Relaxed structures: AgGaS2

In AgGaS2, one Ga atom in 10 was replaced by Na or Ta. All runs used one cell of 40 atoms, in which the atoms and the lattice relaxed.

AgGaS2 (I-42d), relaxed in r2SCAN+SOC:
{"group": "I-42d", "cell": {"a": 5.753, "c": 10.396}, "sites": [["Ag", "4a", 0, 0, 0], ["Ga", "4b", 0, 0, 0.5], ["S", "8d", 0.2108, 0.75, 0.625]]}

AgGaS2 (I-42d), relaxed in HISS:
{"group": "I-42d", "cell": {"a": 5.756, "c": 10.363}, "sites": [["Ag", "4a", 0, 0, 0], ["Ga", "4b", 0, 0, 0.5], ["S", "8d", 0.2067, 0.75, 0.625]]}

Na substituting for Ga in AgGaS2 (I-42d), 1 in 10, relaxed in r2SCAN:
{"group": "I-4", "cell": {"a": 12.817, "c": 10.637}, "sites": [["Ag", "2a", 0, 0, 0], ["Ag", "2c", 0, 0.5, 0.25], ["Ag", "8g", 0.0933, 0.2974, 0.5125], ["Ag", "8g", 0.1022, 0.7972, 0.7598], ["Ga", "2d", 0, 0.5, 0.75], ["Ga", "8g", 0.1053, 0.3028, 0.0026], ["Ga", "8g", 0.1068, 0.7975, 0.2396], ["Na", "2b", 0, 0, 0.5], ["S", "8g", 0.0309, 0.6398, 0.8787], ["S", "8g", 0.0409, 0.1685, 0.1207], ["S", "8g", 0.0611, 0.1478, 0.6517], ["S", "8g", 0.0634, 0.6599, 0.371], ["S", "8g", 0.2454, 0.2477, 0.8848]]}

Na substituting for Ga in AgGaS2 (I-42d), 1 in 10, relaxed in PBEsol:
{"group": "I-4", "cell": {"a": 12.613, "c": 10.698}, "sites": [["Ag", "2a", 0, 0, 0], ["Ag", "2c", 0, 0.5, 0.25], ["Ag", "8g", 0.094, 0.2974, 0.5112], ["Ag", "8g", 0.103, 0.7966, 0.7605], ["Ga", "2d", 0, 0.5, 0.75], ["Ga", "8g", 0.1054, 0.3027, 0.0021], ["Ga", "8g", 0.1066, 0.7976, 0.2406], ["Na", "2b", 0, 0, 0.5], ["S", "8g", 0.034, 0.6411, 0.8791], ["S", "8g", 0.0424, 0.1655, 0.1209], ["S", "8g", 0.0593, 0.1504, 0.6511], ["S", "8g", 0.0604, 0.6585, 0.3717], ["S", "8g", 0.2479, 0.249, 0.8835]]}

Na substituting for Ga in AgGaS2 (I-42d), 1 in 10, relaxed in r2SCAN+SOC:
{"group": "I-4", "cell": {"a": 12.812, "c": 10.638}, "sites": [["Ag", "2a", 0, 0, 0], ["Ag", "2c", 0, 0.5, 0.25], ["Ag", "8g", 0.0934, 0.2974, 0.5125], ["Ag", "8g", 0.1022, 0.7972, 0.7599], ["Ga", "2d", 0, 0.5, 0.75], ["Ga", "8g", 0.1053, 0.3028, 0.0026], ["Ga", "8g", 0.1069, 0.7976, 0.2397], ["Na", "2b", 0, 0, 0.5], ["S", "8g", 0.0309, 0.6398, 0.8788], ["S", "8g", 0.0409, 0.1685, 0.1207], ["S", "8g", 0.061, 0.1479, 0.6517], ["S", "8g", 0.0634, 0.6598, 0.371], ["S", "8g", 0.2454, 0.2477, 0.8848]]}

Ta substituting for Ga in AgGaS2 (I-42d), 1 in 10, relaxed in r2SCAN:
{"group": "I-4", "cell": {"a": 12.834, "c": 10.565}, "sites": [["Ag", "2a", 0, 0, 0], ["Ag", "2c", 0, 0.5, 0.25], ["Ag", "8g", 0.0959, 0.3024, 0.5043], ["Ag", "8g", 0.0989, 0.8029, 0.7521], ["Ga", "2d", 0, 0.5, 0.75], ["Ga", "8g", 0.1015, 0.3011, 0.0005], ["Ga", "8g", 0.1036, 0.7953, 0.2437], ["S", "8g", 0.0328, 0.6432, 0.8733], ["S", "8g", 0.0408, 0.1674, 0.1226], ["S", "8g", 0.0609, 0.134, 0.6294], ["S", "8g", 0.065, 0.657, 0.3741], ["S", "8g", 0.2396, 0.246, 0.8804], ["Ta", "2b", 0, 0, 0.5]]}

Ta substituting for Ga in AgGaS2 (I-42d), 1 in 10, relaxed in PBEsol:
{"group": "I-4", "cell": {"a": 12.613, "c": 10.647}, "sites": [["Ag", "2a", 0, 0, 0], ["Ag", "2c", 0, 0.5, 0.25], ["Ag", "8g", 0.0963, 0.3035, 0.504], ["Ag", "8g", 0.0983, 0.8035, 0.7504], ["Ga", "2d", 0, 0.5, 0.75], ["Ga", "8g", 0.1013, 0.3007, 0.0008], ["Ga", "8g", 0.1041, 0.7953, 0.2443], ["S", "8g", 0.0356, 0.6455, 0.8726], ["S", "8g", 0.0422, 0.164, 0.1235], ["S", "8g", 0.0597, 0.1369, 0.6268], ["S", "8g", 0.0621, 0.6553, 0.3745], ["S", "8g", 0.2425, 0.2477, 0.8805], ["Ta", "2b", 0, 0, 0.5]]}

Ta substituting for Ga in AgGaS2 (I-42d), 1 in 10, relaxed in r2SCAN+SOC:
{"group": "I-4", "cell": {"a": 12.829, "c": 10.568}, "sites": [["Ag", "2a", 0, 0, 0], ["Ag", "2c", 0, 0.5, 0.25], ["Ag", "8g", 0.0959, 0.3023, 0.5044], ["Ag", "8g", 0.099, 0.8028, 0.7521], ["Ga", "2d", 0, 0.5, 0.75], ["Ga", "8g", 0.1015, 0.3011, 0.0005], ["Ga", "8g", 0.1036, 0.7953, 0.2437], ["S", "8g", 0.0327, 0.6432, 0.8733], ["S", "8g", 0.0409, 0.1673, 0.1227], ["S", "8g", 0.0608, 0.1341, 0.6295], ["S", "8g", 0.0649, 0.657, 0.3741], ["S", "8g", 0.2396, 0.246, 0.8804], ["Ta", "2b", 0, 0, 0.5]]}

Ta substituting for Ga in AgGaS2 (I-42d), 1 in 10, relaxed in HSE06:
{"group": "I-4", "cell": {"a": 12.867, "c": 10.608}, "sites": [["Ag", "2a", 0, 0, 0], ["Ag", "2c", 0, 0.5, 0.25], ["Ag", "8g", 0.0955, 0.301, 0.5041], ["Ag", "8g", 0.0995, 0.8021, 0.7528], ["Ga", "2d", 0, 0.5, 0.75], ["Ga", "8g", 0.1016, 0.3014, 0.0005], ["Ga", "8g", 0.1038, 0.7962, 0.2439], ["S", "8g", 0.0323, 0.6422, 0.8742], ["S", "8g", 0.0405, 0.1682, 0.1224], ["S", "8g", 0.0607, 0.1336, 0.6308], ["S", "8g", 0.0658, 0.6576, 0.3736], ["S", "8g", 0.2388, 0.2455, 0.8806], ["Ta", "2b", 0, 0, 0.5]]}

Ta substituting for Ga in AgGaS2 (I-42d), 1 in 10, relaxed in HISS:
{"group": "I-4", "cell": {"a": 12.831, "c": 10.518}, "sites": [["Ag", "2a", 0, 0, 0], ["Ag", "2c", 0, 0.5, 0.25], ["Ag", "8g", 0.0953, 0.3003, 0.5045], ["Ag", "8g", 0.1, 0.8018, 0.7536], ["Ga", "2d", 0, 0.5, 0.75], ["Ga", "8g", 0.1016, 0.3017, 0.0004], ["Ga", "8g", 0.1038, 0.7961, 0.2433], ["S", "8g", 0.0314, 0.6413, 0.8746], ["S", "8g", 0.0399, 0.1694, 0.1221], ["S", "8g", 0.0614, 0.1335, 0.6334], ["S", "8g", 0.0668, 0.6584, 0.3732], ["S", "8g", 0.238, 0.245, 0.8806], ["Ta", "2b", 0, 0, 0.5]]}
